Relaxed structures: CaSb2

In CaSb2, one Sb atom in 16 (6-fold site) was replaced by Ga, Ge or Pb. All runs used one cell of 24 atoms, in which the atoms and the lattice relaxed.

Ga substituting for Sb (6-fold site) in CaSb2 (P21/m), 1 in 16, relaxed in PBEsol:
24
Lattice="-2.0478 0 8.3958 9.0519 0 -0.0995 4.5259 8.551 -0.0498" pbc="T T T"
Sb 8.005 1.089 0.004
Sb 3.491 5.344 0.013
Sb 7.99 5.344 -0.031
Sb 3.479 1.049 0.054
Ca 10.277 5.344 2.318
Ca 1.23 1.067 2.439
Ca 5.756 1.071 2.389
Ca 5.77 5.344 2.351
Sb 8.033 3.2 3.024
Sb 8.033 7.489 3.024
Sb 3.504 3.32 3.328
Sb 3.504 7.369 3.328
Sb 8.021 1.08 5.137
Sb 8.029 5.344 5.057
Sb 3.495 1.057 5.186
Ga 3.497 5.344 5.298
Ca 5.759 3.189 5.833
Ca 5.759 7.5 5.833
Ca 10.31 7.498 5.78
Ca 1.258 3.191 5.879
Sb 3.519 3.19 8.203
Sb 8.061 3.22 8.153
Sb 3.519 7.499 8.203
Sb 8.061 7.469 8.153

Ga substituting for Sb (6-fold site) in CaSb2 (P21/m), 1 in 16, relaxed in r2SCAN:
24
Lattice="-2.0168 0 8.8305 9.1888 0 -0.0379 4.5944 8.5497 -0.0189" pbc="T T T"
Sb 3.623 1.041 0.117
Sb 8.218 1.096 0.098
Sb 3.624 5.344 0.099
Sb 8.217 5.344 0.102
Ca 1.302 1.059 2.508
Ca 5.896 1.078 2.489
Ca 5.887 5.344 2.482
Ca 10.511 5.344 2.468
Sb 8.202 3.206 3.321
Sb 8.202 7.481 3.321
Sb 3.603 3.288 3.579
Sb 3.603 7.399 3.579
Sb 8.17 5.344 5.317
Sb 3.564 1.03 5.418
Sb 8.158 1.108 5.399
Ga 3.549 5.344 5.446
Ca 10.515 7.478 6.233
Ca 1.326 3.209 6.27
Ca 5.819 3.195 6.261
Ca 5.819 7.492 6.261
Sb 8.153 3.223 8.601
Sb 8.153 7.464 8.601
Sb 3.541 3.188 8.656
Sb 3.541 7.5 8.656

Ge substituting for Sb (6-fold site) in CaSb2 (P21/m), 1 in 16, relaxed in PBEsol:
24
Lattice="-2.0993 0 8.3599 9.0754 0 -0.1495 4.5377 8.5118 -0.0748" pbc="T T T"
Sb 3.407 1.058 0.033
Sb 7.945 1.08 -0.041
Sb 3.418 5.325 0.047
Sb 7.936 5.325 -0.033
Ca 10.251 5.325 2.285
Ca 1.178 1.065 2.429
Ca 5.716 1.073 2.354
Ca 5.719 5.325 2.367
Sb 8 3.188 3
Sb 8 7.461 3
Sb 3.459 3.264 3.222
Sb 3.459 7.386 3.222
Sb 8.028 5.325 5.049
Sb 8.027 1.092 5.108
Ge 3.483 5.325 5.102
Sb 3.489 1.046 5.183
Ca 10.353 7.417 5.704
Ca 5.723 3.23 5.781
Ca 5.723 7.42 5.781
Ca 1.278 3.233 5.853
Sb 8.084 3.201 8.084
Sb 8.084 7.448 8.084
Sb 3.534 3.194 8.18
Sb 3.534 7.455 8.18

Ge substituting for Sb (6-fold site) in CaSb2 (P21/m), 1 in 16, relaxed in r2SCAN:
24
Lattice="-2.0407 0 8.7747 9.2652 0 -0.0456 4.6326 8.4982 -0.0228" pbc="T T T"
Sb 3.644 1.051 0.137
Sb 8.277 1.083 0.114
Sb 3.644 5.316 0.147
Sb 8.284 5.316 0.147
Ca 1.31 1.057 2.517
Ca 5.943 1.077 2.494
Ca 5.916 5.316 2.526
Ca 10.605 5.316 2.494
Sb 8.266 3.188 3.32
Sb 8.266 7.444 3.32
Sb 3.627 3.238 3.505
Sb 3.627 7.394 3.505
Sb 8.199 5.316 5.342
Sb 3.565 1.022 5.423
Sb 8.197 1.112 5.4
Ge 3.556 5.316 5.351
Ca 5.809 3.248 6.211
Ca 1.33 3.26 6.21
Ca 5.809 7.384 6.211
Ca 10.595 7.373 6.165
Sb 8.192 3.2 8.536
Sb 8.192 7.433 8.536
Sb 3.546 3.185 8.613
Sb 3.546 7.448 8.613

Pb substituting for Sb (6-fold site) in CaSb2 (P21/m), 1 in 16, relaxed in PBEsol:
24
Lattice="-2.1133 0 8.3836 9.0785 0 -0.1641 4.5393 8.6423 -0.0821" pbc="T T T"
Sb 7.952 1.105 -0.066
Sb 7.958 5.401 -0.083
Sb 3.412 1.056 0.016
Sb 3.405 5.401 0.004
Ca 5.724 1.076 2.326
Ca 5.727 5.401 2.311
Ca 10.26 5.401 2.265
Ca 1.185 1.085 2.408
Sb 8.006 3.245 2.969
Sb 8.006 7.558 2.969
Sb 3.47 3.273 3.176
Sb 3.47 7.529 3.176
Sb 8.037 1.061 5.039
Sb 8.037 5.401 5
Sb 3.497 1.099 5.121
Pb 3.502 5.401 5.367
Ca 10.276 7.633 5.701
Ca 5.826 3.17 5.775
Ca 5.826 7.633 5.775
Ca 1.197 3.17 5.865
Sb 8.096 3.255 8.1
Sb 8.096 7.548 8.1
Sb 3.545 3.215 8.168
Sb 3.545 7.588 8.168

Pb substituting for Sb (6-fold site) in CaSb2 (P21/m), 1 in 16, relaxed in r2SCAN:
24
Lattice="-2.0508 0 8.7807 9.2732 0 -0.0551 4.6366 8.6342 -0.0276" pbc="T T T"
Sb 3.665 1.047 0.104
Sb 8.302 1.111 0.076
Sb 3.674 5.396 0.134
Sb 8.316 5.396 0.117
Ca 1.331 1.077 2.48
Ca 5.968 1.081 2.452
Ca 5.949 5.396 2.496
Ca 10.629 5.396 2.483
Sb 8.287 3.247 3.298
Sb 8.287 7.545 3.298
Sb 3.656 3.227 3.427
Sb 3.656 7.565 3.427
Sb 8.203 1.087 5.332
Sb 8.213 5.396 5.303
Sb 3.566 1.071 5.36
Pb 3.562 5.396 5.561
Ca 1.227 3.199 6.225
Ca 5.915 3.195 6.194
Ca 5.915 7.597 6.194
Ca 10.501 7.594 6.17
Sb 3.544 3.217 8.571
Sb 8.201 3.261 8.552
Sb 8.201 7.532 8.552
Sb 3.544 7.576 8.571
